Relaxed structures: Ge3Sn3N8

In Ge3Sn3N8, one Sn atom in 6 was replaced by Al or Bi. All runs used one cell of 28 atoms, in which the atoms and the lattice relaxed.

Ge3Sn3N8 (R-3m), relaxed in r2SCAN (VASP):
{"group": "R-3m", "cell": {"a": 6.122, "c": 14.957}, "sites": [["Ge", "3b", 0, 0, 0.5], ["Ge", "6c", 0, 0, 0.1276], ["N", "6c", 0, 0, 0.253], ["N", "18h", 0.0154, 0.5077, 0.2468], ["Sn", "9e", 0, 0.5, 0]]}

Al substituting for Sn in Ge3Sn3N8 (R-3m), 1 in 6, spin-polarized, relaxed in r2SCAN (VASP):
{"group": "C2/m", "cell": {"a": 10.44, "b": 6.079, "c": 10.522, "beta": 109.4}, "sites": [["Al", "2c", 0, 0, 0.5], ["Ge", "4i", 0.0627, 0.5, 0.6871], ["Ge", "4i", 0.0647, 0, 0.1947], ["Ge", "4i", 0.2416, 0, 0.7455], ["N", "4i", 0.1195, 0, 0.3829], ["N", "4i", 0.1261, 0.5, 0.8775], ["N", "4i", 0.1303, 0, 0.8699], ["N", "4i", 0.1323, 0.5, 0.3698], ["N", "8j", 0.1226, 0.2314, 0.624], ["N", "8j", 0.1318, 0.2612, 0.1321], ["Sn", "2b", 0, 0.5, 0], ["Sn", "4e", 0.25, 0.25, 0], ["Sn", "4f", 0.25, 0.25, 0.5]]}

Al substituting for Sn in Ge3Sn3N8 (R-3m), 1 in 6, spin-polarized, relaxed in PBEsol (GPAW):
{"group": "C2/m", "cell": {"a": 10.442, "b": 6.079, "c": 10.532, "beta": 109.4}, "sites": [["Al", "2c", 0, 0, 0.5], ["Ge", "4i", 0.0629, 0.5, 0.6869], ["Ge", "4i", 0.0648, 0, 0.1945], ["Ge", "4i", 0.2422, 0, 0.7458], ["N", "4i", 0.1198, 0, 0.3834], ["N", "4i", 0.1263, 0.5, 0.8781], ["N", "4i", 0.1307, 0, 0.8704], ["N", "4i", 0.1328, 0.5, 0.3699], ["N", "8j", 0.1228, 0.2311, 0.6239], ["N", "8j", 0.1319, 0.2621, 0.1319], ["Sn", "2b", 0, 0.5, 0], ["Sn", "4e", 0.25, 0.25, 0], ["Sn", "4f", 0.25, 0.25, 0.5]]}

Bi substituting for Sn in Ge3Sn3N8 (R-3m), 1 in 6, relaxed in r2SCAN (VASP):
{"group": "C2/m", "cell": {"a": 10.694, "b": 6.176, "c": 10.672, "beta": 109.63}, "sites": [["Bi", "2c", 0, 0, 0.5], ["Ge", "4i", 0.0647, 0, 0.188], ["Ge", "4i", 0.0674, 0.5, 0.6948], ["Ge", "4i", 0.2457, 0.5, 0.2474], ["N", "4i", 0.1267, 0.5, 0.8811], ["N", "4i", 0.1308, 0.5, 0.37], ["N", "4i", 0.1312, 0, 0.8706], ["N", "4i", 0.1327, 0, 0.3748], ["N", "8j", 0.1297, 0.2628, 0.1279], ["N", "8j", 0.1376, 0.2466, 0.6356], ["Sn", "2b", 0, 0.5, 0], ["Sn", "4e", 0.25, 0.25, 0], ["Sn", "4f", 0.25, 0.25, 0.5]]}

Bi substituting for Sn in Ge3Sn3N8 (R-3m), 1 in 6, relaxed in PBEsol (GPAW):
{"group": "C2/m", "cell": {"a": 10.688, "b": 6.176, "c": 10.669, "beta": 109.66}, "sites": [["Bi", "2c", 0, 0, 0.5], ["Ge", "4i", 0.0644, 0, 0.1874], ["Ge", "4i", 0.0667, 0.5, 0.6941], ["Ge", "4i", 0.246, 0.5, 0.2475], ["N", "4i", 0.1268, 0.5, 0.8817], ["N", "4i", 0.1313, 0.5, 0.3703], ["N", "4i", 0.1317, 0, 0.8706], ["N", "4i", 0.1324, 0, 0.3757], ["N", "8j", 0.1299, 0.2632, 0.1278], ["N", "8j", 0.1372, 0.2452, 0.6348], ["Sn", "2b", 0, 0.5, 0], ["Sn", "4e", 0.25, 0.25, 0], ["Sn", "4f", 0.25, 0.25, 0.5]]}
